Computed properties of ScTaO4 (Cmc21)

The starting structure is that of LaTaO4 (Cmc2_1), with La replaced by Sc.

We optimised the atoms and lattice with plane-wave PBEsol in GPAW, keeping the symmetry. We then ran r2SCAN (VASP) on the result. For comparison we relaxed it with the machine-learned potential MACE-MPA-0+D3(BJ).

Computing times, on virtual CPUs of a shared server
Method | k-points | One run
PBEsol (GPAW) | 7×7×5 | 5.3 min on 8 CPUs
r2SCAN (VASP) | 7×7×5 | not given
MACE-MPA-0+D3(BJ) | n/a | under 1 s on 1 CPU
One run is the wall time to compute the 12-atom cell from scratch, at fixed geometry with those k-points, plus any analysis of its bands, orbitals and charges, which differs between methods.

A machine-learned potential finds that this structure, once disturbed, distorts and gains at least 5 meV per atom.

The crystal is orthorhombic (Cmc21). Its primitive cell in fractional coordinates:
a, b, c = 8.068, 8.068, 5.194 Å; α, β, γ = 90°, 90°, 153.37°
O 0.8916 0.1084 0.8194
O 0.1084 0.8916 0.3194
O 0.4917 0.5083 0.0219
O 0.5083 0.4917 0.5219
O 0.708 0.292 0.4413
O 0.292 0.708 0.9413
O 0.6706 0.3294 0.9349
O 0.3294 0.6706 0.4349
Sc 0.7889 0.2111 0.1281
Sc 0.2111 0.7889 0.6281
Ta 0.5887 0.4113 0.2211
Ta 0.4113 0.5887 0.7211

Sc has 7 O at 2.06 to 2.53 Å; Ta has 6 O at 1.84 to 2.20 Å.

Method | Band gap (eV) | Formation energy (eV/atom) | Volume per atom (Å³) | Harmonic-mean electron mass (m_e)
PBEsol | 3.38 | −3.115 | 12.63 | n/a
MACE-MPA-0+D3(BJ) | n/a | −3.276 | 12.77 | n/a
r2SCAN | 3.90 | n/a | n/a | 1.971

In PBEsol the gap is direct; the valence edge is mainly O p; the conduction edge is mainly Ta d.

At 0 K, MACE-MPA-0+D3(BJ) finds it unstable against strain.